Relaxed structures: ZrSnSe2Te2

Biaxial strain was applied to ZrSnSe2Te2 in the (0001) plane. Positive strain is tensile. Indices refer to the conventional cell of the ordered crystal (P-3m1). The atoms and the rest of the lattice relaxed, so that the only stress is the imposed one.

ZrSnSe2Te2 (P-3m1), -3% biaxial strain in the (0001) plane, relaxed in r2SCAN+D3(BJ) (VASP):
{"group": "P-3m1", "cell": {"a": 3.816, "c": 13.25}, "sites": [["Se", "2d", "1/3", "2/3", 0.6178], ["Sn", "1a", 0, 0, 0], ["Te", "2d", "1/3", "2/3", 0.1403], ["Zr", "1b", 0, 0, 0.5]]}

ZrSnSe2Te2 (P-3m1), -3% biaxial strain in the (0001) plane, relaxed in rev-vdW-DF2 (VASP):
{"group": "P-3m1", "cell": {"a": 3.8, "c": 13.336}, "sites": [["Se", "2d", "1/3", "2/3", 0.6191], ["Sn", "1a", 0, 0, 0], ["Te", "2d", "1/3", "2/3", 0.1486], ["Zr", "1b", 0, 0, 0.5]]}

ZrSnSe2Te2 (P-3m1), -1.5% biaxial strain in the (0001) plane, relaxed in r2SCAN+D3(BJ) (VASP):
{"group": "P-3m1", "cell": {"a": 3.875, "c": 13.168}, "sites": [["Se", "2d", "1/3", "2/3", 0.6164], ["Sn", "1a", 0, 0, 0], ["Te", "2d", "1/3", "2/3", 0.1395], ["Zr", "1b", 0, 0, 0.5]]}

ZrSnSe2Te2 (P-3m1), -1.5% biaxial strain in the (0001) plane, relaxed in rev-vdW-DF2 (VASP):
{"group": "P-3m1", "cell": {"a": 3.859, "c": 13.132}, "sites": [["Se", "2d", "1/3", "2/3", 0.6188], ["Sn", "1a", 0, 0, 0], ["Te", "2d", "1/3", "2/3", 0.1443], ["Zr", "1b", 0, 0, 0.5]]}

ZrSnSe2Te2 (P-3m1), +1.5% biaxial strain in the (0001) plane, relaxed in r2SCAN+D3(BJ) (VASP):
{"group": "P-3m1", "cell": {"a": 3.993, "c": 12.952}, "sites": [["Se", "2d", "1/3", "2/3", 0.6138], ["Sn", "1a", 0, 0, 0], ["Te", "2d", "1/3", "2/3", 0.1381], ["Zr", "1b", 0, 0, 0.5]]}

ZrSnSe2Te2 (P-3m1), +1.5% biaxial strain in the (0001) plane, relaxed in rev-vdW-DF2 (VASP):
{"group": "P-3m1", "cell": {"a": 3.976, "c": 12.934}, "sites": [["Se", "2d", "1/3", "2/3", 0.6162], ["Sn", "1a", 0, 0, 0], ["Te", "2d", "1/3", "2/3", 0.1425], ["Zr", "1b", 0, 0, 0.5]]}

ZrSnSe2Te2 (P-3m1), +3% biaxial strain in the (0001) plane, relaxed in r2SCAN+D3(BJ) (VASP):
{"group": "P-3m1", "cell": {"a": 4.052, "c": 12.825}, "sites": [["Se", "2d", "1/3", "2/3", 0.6126], ["Sn", "1a", 0, 0, 0], ["Te", "2d", "1/3", "2/3", 0.1377], ["Zr", "1b", 0, 0, 0.5]]}

ZrSnSe2Te2 (P-3m1), +3% biaxial strain in the (0001) plane, relaxed in rev-vdW-DF2 (VASP):
{"group": "P-3m1", "cell": {"a": 4.035, "c": 12.815}, "sites": [["Se", "2d", "1/3", "2/3", 0.6149], ["Sn", "1a", 0, 0, 0], ["Te", "2d", "1/3", "2/3", 0.1421], ["Zr", "1b", 0, 0, 0.5]]}

ZrSnSe2Te2 (P-3m1), +3% biaxial strain in the (0001) plane, other dimensions held, relaxed in r2SCAN+D3(BJ) (VASP):
{"group": "P-3m1", "cell": {"a": 4.052, "c": 13.067}, "sites": [["Se", "2d", "1/3", "2/3", 0.6108], ["Sn", "1a", 0, 0, 0], ["Te", "2d", "1/3", "2/3", 0.1356], ["Zr", "1b", 0, 0, 0.5]]}

ZrSnSe2Te2 (P-3m1), +3% biaxial strain in the (0001) plane, other dimensions held, relaxed in rev-vdW-DF2 (VASP):
{"group": "P-3m1", "cell": {"a": 4.035, "c": 13.034}, "sites": [["Se", "2d", "1/3", "2/3", 0.6132], ["Sn", "1a", 0, 0, 0], ["Te", "2d", "1/3", "2/3", 0.1401], ["Zr", "1b", 0, 0, 0.5]]}
